Mg8Se2Te3S3 (Pm)

This crystal was built from Zn4SeTe3 (R3m; itself made from ZnTe by substitution) by replacing 50% of the Te by S in an ordered pattern, then replacing Zn by Mg.

VASP relaxed the cell in PBE, with PBE PAW potentials (Mg, S, Se, Te), a 450 eV cutoff, Gaussian smearing of 0.02 eV. A copy was also relaxed with the machine-learned potential MACE-MPA-0.

Computing times, on virtual CPUs of a shared server
Method | k-points | Work | Runs | Total CPU time
PBE (VASP) | 5×3×2 or 6×4×2 | 4 cells of 16 atoms, relaxed | 29 | 2.5 h
MACE-MPA-0 | n/a | 4 cells of 16 atoms, relaxed, some with phonons and elastic constants | 539 | 8.8 min
This crystal was computed as one of a series. A total includes any relaxation, mostly from another method's geometry, and further runs for band edges, spin states, other properties or references, whose cells and meshes can differ.

Spin-orbit coupling is left out of the properties listed below, though the crystal holds Te. The formation energy's elemental references include the S8 molecule.

The crystal is monoclinic (Pm). Its primitive cell in extended XYZ format, in Å:
16
Lattice="-2.1502 3.7242 0 6.4225 3.708 0.0298 -2.1894 -1.2641 -14.0105" pbc="T T T"
Mg 4.427 5.039 -1.856
Mg 1.975 1.14 -1.583
Mg -0.189 -0.109 -5.103
Mg 2.264 3.79 -5.413
Mg 4.277 2.469 -8.687
Mg -0.043 2.458 -8.86
Mg -2.033 1.309 -12.212
Mg 1.945 1.123 -12.216
Se -2.184 1.222 -9.621
Se 2.125 1.227 -9.619
S -0.008 -0.004 -2.614
S 4.276 2.469 -6.166
S -0.077 -0.045 -13.067
Te 2.123 3.709 -2.626
Te -0.059 2.449 -6.107
Te 2.138 3.717 -13.116

Property | Method and value
Band gap (eV) | PBE gives 1.72
Formation energy (eV/atom) | PBE gives −1.136, MACE-MPA-0 gives −1.152
Volume per atom (Å³) | PBE gives 27.91, MACE-MPA-0 gives 28.22
Bulk modulus (GPa) | MACE-MPA-0 gives 46

In PBE the gap is direct; the valence edge is mainly Te p; the conduction edge is mainly Mg s and S s. Local-orbital PBE in the program CP2K has no result, as it failed a test of convergence.

At 0 K, MACE-MPA-0 finds no imaginary vibration in a supercell of 32 atoms.